Relaxed structures: Pt2Al3

Hydrostatic pressure was applied to Pt2Al3. The atoms and the lattice relaxed at each pressure.

Pt2Al3 (P-3m1), relaxed in WC (SIESTA):
{"group": "P-3m1", "cell": {"a": 4.234, "c": 5.209}, "sites": [["Al", "1a", 0, 0, 0], ["Al", "2d", "1/3", "2/3", 0.6466], ["Pt", "2d", "1/3", "2/3", 0.1641]]}

Pt2Al3 (P-3m1), at 5 GPa, relaxed in r2SCAN (VASP):
{"group": "P-3m1", "cell": {"a": 4.169, "c": 5.144}, "sites": [["Al", "1a", 0, 0, 0], ["Al", "2d", "1/3", "2/3", 0.6465], ["Pt", "2d", "1/3", "2/3", 0.1662]]}

Pt2Al3 (P-3m1), at 5 GPa, relaxed in WC (SIESTA):
{"group": "P-3m1", "cell": {"a": 4.19, "c": 5.164}, "sites": [["Al", "1a", 0, 0, 0], ["Al", "2d", "1/3", "2/3", 0.6458], ["Pt", "2d", "1/3", "2/3", 0.1639]]}

Pt2Al3 (P-3m1), at 10 GPa, relaxed in r2SCAN (VASP):
{"group": "P-3m1", "cell": {"a": 4.133, "c": 5.107}, "sites": [["Al", "1a", 0, 0, 0], ["Al", "2d", "1/3", "2/3", 0.6459], ["Pt", "2d", "1/3", "2/3", 0.1661]]}

Pt2Al3 (P-3m1), at 10 GPa, relaxed in WC (SIESTA):
{"group": "P-3m1", "cell": {"a": 4.15, "c": 5.127}, "sites": [["Al", "1a", 0, 0, 0], ["Al", "2d", "1/3", "2/3", 0.6452], ["Pt", "2d", "1/3", "2/3", 0.164]]}

Pt2Al3 (P-3m1), at 15 GPa, relaxed in r2SCAN (VASP):
{"group": "P-3m1", "cell": {"a": 4.101, "c": 5.074}, "sites": [["Al", "1a", 0, 0, 0], ["Al", "2d", "1/3", "2/3", 0.6455], ["Pt", "2d", "1/3", "2/3", 0.166]]}

Pt2Al3 (P-3m1), at 15 GPa, relaxed in rSCAN (VASP):
{"group": "P-3m1", "cell": {"a": 4.099, "c": 5.075}, "sites": [["Al", "1a", 0, 0, 0], ["Al", "2d", "1/3", "2/3", 0.6451], ["Pt", "2d", "1/3", "2/3", 0.166]]}

Pt2Al3 (P-3m1), at 15 GPa, relaxed in WC (SIESTA):
{"group": "P-3m1", "cell": {"a": 4.116, "c": 5.091}, "sites": [["Al", "1a", 0, 0, 0], ["Al", "2d", "1/3", "2/3", 0.6447], ["Pt", "2d", "1/3", "2/3", 0.164]]}
